Relaxed structures: Rb4GaI5

Films of Rb4GaI5 were cut with (100) or (110) faces. Each has the bulk's composition, and bare surfaces. Indices refer to the conventional cell of the ordered crystal (I4). The in-plane lattice was held at the bulk's, and all atoms relaxed.

Rb4GaI5 (I4), relaxed in PBEsol (GPAW):
{"group": "I4", "cell": {"a": 11.243, "c": 7.221}, "sites": [["Ga", "2a", 0, 0, 0.4892], ["I", "2a", 0, 0, 0.0695], ["I", "8c", 0.0937, 0.2818, 0.4978], ["Rb", "8c", 0.0945, 0.2993, 0.9978]]}

The (100) surface of Rb4GaI5 (I4), 11.2 Å film, relaxed in HSE06 (VASP):
20
Lattice="11.5268 0 0 0 7.3982 0 0 0 23.5296" pbc="T T F"
I 0.966 3.732 6.499
Rb 0.979 0.033 6.654
I 9.03 0.014 7.836
Rb 9.152 3.719 7.766
I 5.816 3.092 8.908
Ga 5.952 0.127 9.138
Rb 2.375 3.712 9.9
I 2.456 0.01 9.972
Rb 10.458 0.023 11.198
I 10.43 3.73 11.362
I 6.86 0.031 12.167
Rb 6.832 3.722 12.332
Rb 3.389 0.013 13.629
I 3.307 3.709 13.557
Ga 11.338 3.826 14.392
I 11.474 6.791 14.621
I 8.26 3.713 15.694
Rb 8.138 0.02 15.764
Rb 4.785 3.733 16.876
I 4.797 0.033 17.03

The (100) surface of Rb4GaI5 (I4), 11.2 Å film, relaxed in PBEsol (GPAW):
20
Lattice="11.2435 0 0 0 7.2211 0 0 0 23.5296" pbc="T T F"
I 0.952 3.653 6.597
Rb 0.976 0.043 6.748
I 8.8 0.026 7.945
Rb 8.91 3.641 7.85
I 5.643 3.001 8.955
Ga 5.787 0.062 9.202
Rb 2.298 3.634 9.942
I 2.468 0.019 10.009
Rb 10.234 0.03 11.224
I 10.165 3.647 11.384
I 6.7 0.036 12.145
Rb 6.631 3.641 12.305
I 3.154 3.63 13.521
Rb 3.324 0.024 13.587
Ga 11.078 3.673 14.327
I 11.222 6.612 14.575
I 8.065 3.637 15.585
Rb 7.956 0.031 15.679
Rb 4.646 3.653 16.782
I 4.669 0.042 16.933

The (110) surface of Rb4GaI5 (I4), 15.9 Å film, relaxed in HSE06 (VASP):
20
Lattice="7.3982 0 0 -3.6991 8.1507 0 0 0 27.2112" pbc="T T F"
Rb 0.014 6.285 6.392
I 3.717 6.586 6.42
I 0.005 3.035 7.873
Rb 3.705 3.315 7.989
Ga -3.558 8.121 9.286
I -0.437 8.142 9.383
I 3.69 5.05 11.108
Rb -0.011 4.901 11.176
I -0.015 1.592 12.68
Rb 3.684 1.612 12.737
Rb 3.684 6.539 14.475
I -0.015 6.558 14.531
Rb -0.011 3.25 16.035
I 3.69 3.101 16.103
I 6.961 0.008 17.828
Ga 3.84 0.03 17.925
Rb 3.705 4.836 19.223
I 0.005 5.116 19.338
I 3.717 1.564 20.791
Rb 0.014 1.866 20.819

The (110) surface of Rb4GaI5 (I4), 15.9 Å film, relaxed in PBEsol (GPAW):
20
Lattice="7.2211 0 0 -3.6105 7.9504 0 0 0 27.2112" pbc="T T F"
Rb 0.004 6.163 6.578
I 3.615 6.502 6.636
I 0.007 2.959 8.076
Rb 3.618 3.252 8.098
Ga 0.077 0.007 9.503
I 3.168 0.017 9.532
I 3.62 4.989 11.163
Rb 0.009 4.819 11.256
I 0.014 1.513 12.631
Rb 3.624 1.6 12.733
Rb 3.625 6.35 14.479
I 0.014 6.437 14.58
I 3.62 2.962 16.048
Rb 0.009 3.131 15.956
Ga 0.077 7.943 17.708
I 3.168 7.933 17.68
Rb 3.618 4.699 19.113
I 0.007 4.991 19.136
I 3.615 1.448 20.575
Rb 0.004 1.787 20.633

The (110) surface of Rb4GaI5 (I4), 15.9 Å film, relaxed in r2SCAN (VASP):
20
Lattice="7.3454 0 0 -3.6727 8.1051 0 0 0 27.2112" pbc="T T F"
Rb 0.009 6.268 6.435
I 3.684 6.573 6.489
I 0.01 3.022 7.934
Rb 3.683 3.283 8.019
Ga -3.565 8.071 9.355
I -0.482 8.091 9.444
I 3.681 5.018 11.132
Rb 0.008 4.88 11.203
I 0.007 1.574 12.683
Rb 3.68 1.611 12.736
I 0.007 6.531 14.528
Rb 3.68 6.494 14.475
Rb 0.008 3.225 16.008
I 3.681 3.087 16.079
I 6.864 0.014 17.767
Ga 3.781 0.035 17.856
Rb 3.683 4.822 19.192
I 0.01 5.083 19.277
I 3.684 1.532 20.722
Rb 0.009 1.837 20.776
